Relaxed structures: Sr2AlNbO6

One point defect at a time was put into Sr2AlNbO6: O vacancy (site 1 of 2); O interstitial. The perfect cell has 40 atoms. Its lattice was held, and the atoms relaxed.

A neutral O vacancy (site 1 of 2) in Sr2AlNbO6 (I4/m), 40-atom cell, relaxed in PBEsol:
{"group": "I4", "cell": {"a": 7.759, "c": 15.548}, "sites": [["Al", "2a", 0, 0, 0.0013], ["Al", "2a", 0, 0, 0.5009], ["Al", "4b", 0, 0.5, 0.2496], ["Nb", "2a", 0, 0, 0.2513], ["Nb", "2a", 0, 0, 0.7504], ["Nb", "4b", 0, 0.5, 0.0007], ["O", "2a", 0, 0, 0.3787], ["O", "2a", 0, 0, 0.6231], ["O", "2a", 0, 0, 0.8775], ["O", "4b", 0, 0.5, 0.1274], ["O", "4b", 0, 0.5, 0.3717], ["O", "8c", 0.0098, 0.2521, 0.2472], ["O", "8c", 0.0098, 0.2545, 0.7502], ["O", "8c", 0.0103, 0.7543, 0.5001], ["O", "8c", 0.0103, 0.755, 0.0002], ["Sr", "8c", 0.2487, 0.2492, 0.625], ["Sr", "8c", 0.2487, 0.7511, 0.876]]}

A neutral O interstitial in Sr2AlNbO6 (I4/m), 40-atom cell, relaxed in PBEsol:
41
Lattice="5.4862 5.4862 0 -5.4862 5.4862 0 0 -5.4862 7.7741" pbc="T T T"
Al -0.085 0.101 0.004
Nb 2.729 2.775 0.009
O 1.282 6.934 0.013
O -1.394 6.815 0.055
O 4.071 6.806 0.125
O -4.204 4.312 0.311
O -0.018 0.014 1.91
O 0.087 5.4 1.901
Sr 0.001 8.193 1.942
O -2.729 2.776 1.972
Sr 0.006 2.771 1.96
O 2.696 2.837 1.967
Sr -2.651 5.511 1.968
Sr 2.732 5.498 1.96
O -1.324 6.888 3.663
Nb 0.036 -0.007 3.843
O -1.354 1.426 3.839
Al -2.728 2.755 3.846
O -4.039 1.375 3.863
O 1.444 1.369 3.852
Al 2.789 2.723 3.911
O -4.094 4.07 3.898
O -1.399 4.116 3.895
O 4.093 4.117 3.889
Nb 0.031 5.486 3.915
O 1.402 4.061 4.006
Sr -2.605 0.156 5.722
O 3.063 2.42 5.741
Sr -0.122 2.647 5.744
Sr 0.033 -2.711 5.801
Sr 2.747 -0.022 5.806
O -0.017 0.061 5.847
O -2.712 2.713 5.78
O -0.106 5.641 5.86
O 1.604 3.94 6.723
O 1.39 -1.273 7.683
Nb 2.784 2.719 7.744
O -1.32 4.133 7.731
O 1.271 -4.043 7.769
O -1.337 -1.352 7.758
Al 0.007 0.017 7.771
